Trigonal Ga3B3As4Bi2 from first principles

This crystal was modelled from Al3B3As4Sb2 (P3m1; itself made from AlAs by substitution) by replacing Al by Ga, then replacing Sb by Bi.

Method
The geometry is from r2SCAN (VASP, 520 eV cutoff) under symmetry constraints. Values from PBEsol (VASP) and the machine-learned potential SevenNet-l3i5 follow a separate relaxation.

Computing times, on virtual CPUs of a shared Intel Xeon server
Method | k-points | One run
r2SCAN (VASP) | 10×10×2 | not given
r2SCAN (GPAW) | 10×10×2 | 7.6 min on 8 CPUs
PBEsol (VASP) | 10×10×2 | not given
rSCAN (VASP) | 10×10×2 | not given
TASK (VASP) | 10×10×2 | not given
HSE06 (VASP) | 5×5×1 | not given
SevenNet-l3i5 | n/a | under 1 s on 1 CPU
One run is the wall time to compute the 12-atom cell from scratch, at fixed geometry with those k-points, plus any analysis of its bands, orbitals and charges, which differs between methods.

A machine-learned potential finds that this structure, once disturbed, distorts and gains at least 24 meV per atom. The density of states is a broadened average over interpolated bands, and can be 20% or more from the value at the Fermi level itself.

Structure
The crystal is trigonal (P3m1). Its primitive cell in POSCAR format:
Ga3B3As4Bi2
1.0
-1.832 3.1731 0
-1.832 -3.1731 0
0 0 21.6601
B Ga As Bi
3 3 4 2
Direct
0 0 0.9798
0.3333 0.6667 0.134
0 0 0.5381
0.6667 0.3333 0.2869
0.3333 0.6667 0.68
0.6667 0.3333 0.8382
0.6667 0.3333 0.1629
0.3333 0.6667 0.5671
0.6667 0.3333 0.7276
0 0 0.8865
0.3333 0.6667 0.0231
0 0 0.4258

Properties
Property | Method and value
Formation energy (eV/atom) | r2SCAN gives 0.225, PBEsol gives 0.278, SevenNet-l3i5 gives 0.201
Volume per atom (Å³) | r2SCAN gives 20.99, PBEsol gives 20.51, SevenNet-l3i5 gives 20.66
Bulk modulus (GPa) | SevenNet-l3i5 gives 68
Density of states within 0.4 eV of E_F (states/eV per atom) | r2SCAN gives 0.21, PBEsol gives 0.22

It has no band gap in r2SCAN, and the states at the Fermi level are mainly Bi p, Ga p and As p.

Stability
At 0 K, SevenNet-l3i5 finds it unstable, with imaginary vibration in a supercell of 48 atoms (down to 35i cm⁻¹). In r2SCAN it is unstable against its elements.